Orthorhombic Ba2NbSnO6 from first principles

This crystal was modelled from Ba2TiSnO6 (Pm; itself made from BaTiO3 by substitution) by replacing Ti by Nb.

We optimised the atoms and lattice with plane-wave PBE in Quantum ESPRESSO, keeping the symmetry.

Computing times, on virtual CPUs of a shared server
Method | k-points | One run
PBE (Quantum ESPRESSO) | 8×8×4 | 5.6 min on 8 CPUs
One run is the wall time to compute the 10-atom cell from scratch, at fixed geometry with those k-points, plus any analysis of its bands, orbitals and charges, which differs between methods.

The density of states is a broadened average over interpolated bands, and can be 20% or more from the value at the Fermi level itself.

The crystal is orthorhombic (Pmm2). Its primitive cell in POSCAR format:
Ba2NbSnO6
1.0
4.2207 0 0.0095
0 4.1953 0
-0.0191 0 8.4666
O Nb Sn Ba
6 1 1 2
Direct
0.4727 0.5 0.4827
0.9966 0.5 0.752
0.4991 0 0.752
0.4727 0.5 0.0213
0.9869 0.5 0.252
0.5079 0 0.252
0.5165 0.5 0.252
0.4966 0.5 0.752
0.0054 0 0.9993
0.0054 0 0.5048

The machine-learned potential MACE-MPA-0 relaxes the crystal into a higher symmetry, or very nearly so.

Method | Formation energy (eV/atom) | Volume per atom (Å³) | Density of states at E_F (states/eV per atom)
PBE | −2.467 | 14.99 | 0.11

It has no band gap in PBE, and the states at the Fermi level are mainly Nb d and O p.